Crystal record: C2H6N10S2 (P-1)

This crystal was modelled from C2H6N10O2 (P-1) by replacing O by S.

We optimised the atoms and lattice with plane-wave HSE06+D3 in VASP, keeping the symmetry. We then ran r2SCAN-L (VASP) on the result. For comparison we relaxed it with r2SCAN+D3(BJ) (our DFT code).

Computing times, on virtual CPUs of a shared AMD EPYC server
Method | k-points | One run
HSE06+D3 (VASP) | 3×3×3 | not given
r2SCAN+D3(BJ) (our DFT code) | 4×4×3 | 41 s on 1 CPU
r2SCAN-L (VASP) | 4×4×3 | not given
r2SCAN+D3(BJ) (VASP) | 4×4×3 | not given
DD-r2SCANH (VASP) | 3×2×2 | not given
HSE06+BSE (VASP) | 6×5×4 | not given
One run is the wall time to compute the 20-atom cell from scratch, at fixed geometry with those k-points, plus any analysis of its bands, orbitals and charges, which differs between methods. One run of DD-r2SCANH (VASP) leaves out the run for its permittivity. Semilocal runs correct the energies, forces and stresses of HSE06+D3 (VASP) for a coarse k-mesh, and a single run's time leaves them out. The time of a method with +BSE in its name includes its semilocal bands and screening, but not the run whose gap it borrows.

The formation energy's elemental references include diamond-cubic C and the S8 molecule. HSE06+D3 (VASP): In tests on layered crystals, this functional mostly had a layer's own lattice within 1%, but put the layers 2 to 3% too far apart. r2SCAN-L is an orbital-free form of r2SCAN, which takes the density's Laplacian in place of the kinetic energy density. r2SCAN-L typically makes a semiconductor's gap 0.8 eV too narrow. The HSE06+D3 k-mesh is coarse, which can put its gap about 0.05 eV off.

Method | Band gap (eV) | Formation energy (eV/atom) | Volume per atom (Å³) | Harmonic-mean electron mass (m_e)
HSE06+D3 | 3.43 | n/a | 10.70 | 2.628
r2SCAN+D3(BJ) | 2.50 | 0.166 | 10.43 | n/a
r2SCAN-L | 2.42 | n/a | n/a | 2.929

In HSE06+D3 the gap is nearly direct. The hybrid DD-r2SCANH in the program VASP disagrees on the band gap, giving 4.66 eV. The machine-learned potential SevenNet-0+D3(BJ) has no result, as it relaxes the crystal to another structure. Excitons were added by the Bethe-Salpeter equation (HSE06+BSE, in VASP), on r2SCAN bands moved rigidly to the gap of HSE06+D3. In tests, such excitons' binding energies lay 10 to 90% above those of published calculations. The ions are held still. In a polar crystal their screening weakens the real binding, at times severalfold if it is well under 1 eV. HSE06's gap is often 1 to 3 eV too narrow in a wide-gap crystal, and about 1 eV in a thin film, which puts the excitons too low by as much, and an index up to 15% too high. In HSE06+BSE, the lowest direct exciton's binding energy is 1.34 eV and the lowest bright exciton's energy is 2.17 eV. The binding energy counts from the smallest direct gap, and that exciton is bright.

At 0 K, rVV10 in our DFT code finds no imaginary vibration at the zone centre. In r2SCAN+D3(BJ) it is unstable against its elements.

data_C2H6N10S2
_symmetry_space_group_name_H-M 'P-1'
_symmetry_Int_Tables_number 2
_cell_length_a 5.447
_cell_length_b 5.819
_cell_length_c 7.141
_cell_angle_alpha 92.29
_cell_angle_beta 96.5
_cell_angle_gamma 107.4
loop_
_atom_site_label
_atom_site_fract_x
_atom_site_fract_y
_atom_site_fract_z
H1 0.4877 0.6428 0.3374
H2 0.2649 0.2948 0.4727
H3 0.5767 0.2904 0.4454
C1 0.0805 0.9216 0.0127
N1 0.464 0.3758 0.5183
N2 0.6881 0.3119 0.0472
N3 0.8304 0.1821 0.1275
N4 0.1685 0.8554 0.1762
N5 0.3086 0.7137 0.133
S1 0.864 0.1607 0.365